Crystal record: Ba2Li6In (P-3m1)

Ba2Li6In was derived from Sr2Ag6In (P-3m1) by replacing Sr by Ba, then replacing Ag by Li.

How was it computed?
We optimised the atoms and lattice with plane-wave r2SCAN in VASP, keeping the symmetry. For comparison we relaxed it with the hybrid HSE06 (our DFT code) and PBEsol (VASP).

Computing times, on virtual CPUs of a shared AMD EPYC server
Method | k-points | One run
r2SCAN (VASP) | 6×6×5 | not given
PBEsol (VASP) | 6×6×5 | not given
r2SCAN+D4+SOC (our DFT code) | 6×6×5 | 76 s on 1 CPU
HISS (our DFT code) | 6×6×5 | 51 s on 4 CPUs
HSE06 (our DFT code) | 6×6×5 | 52 s on 4 CPUs
One run is the wall time to compute the 9-atom cell from scratch, at fixed geometry with those k-points, plus any analysis of its bands, orbitals and charges, which differs between methods.

Optical values are for the mean permittivity over polarisations, from direct transitions, broadened by 0.1 eV or more, and lack excitons, local fields and phonons. They have a k-mesh of their own (8×8×8), which can leave them a few per cent off. Free electrons have Gaussian fillings of 0.2 eV here, and an assumed damping of 0.1 eV. In tests on known metals, the reflectance of orange or red light was typically 5 points off, but up to 30 in coloured ones such as copper and gold. In tests on known crystals, the index and extinction at 193 nm were typically 0.1 off, and at times 0.6. HSE06 tends to make a metal's bands too wide and its moments too large, so a GGA is often nearer to measurement.

Where are the atoms?
The crystal is trigonal (P-3m1). Its primitive cell in POSCAR format:
Ba2Li6In
1.0
6.4456 0 0
-3.2228 5.582 0
0 0 7.2612
Ba Li In
2 6 1
Direct
0.3333 0.6667 0.1336
0.6667 0.3333 0.8664
0.1626 0.8374 0.6646
0.8374 0.1626 0.3354
0.1626 0.3253 0.6646
0.8374 0.6747 0.3354
0.6747 0.8374 0.6646
0.3253 0.1626 0.3354
0 0 0

What is known of its stability?
At 0 K, PBEsol finds almost no stiffness against one strain.

What does the calculation predict?
Formation energy (eV/atom): r2SCAN gives −0.128, HSE06 gives −0.117, PBEsol gives −0.100
Volume per atom (Å³): r2SCAN gives 29.03, HSE06 gives 29.26, PBEsol gives 27.69
Reflectance at 589 nm (%): r2SCAN gives 65.1, PBEsol gives 67.0
Refractive index at 589 nm: r2SCAN gives 1.27, PBEsol gives 1.23
Extinction coefficient at 193 nm: r2SCAN gives 0.92, PBEsol gives 0.90

It has no band gap in r2SCAN, and the states at the Fermi level are mainly Ba d and In p. It has none in HISS or HSE06 either.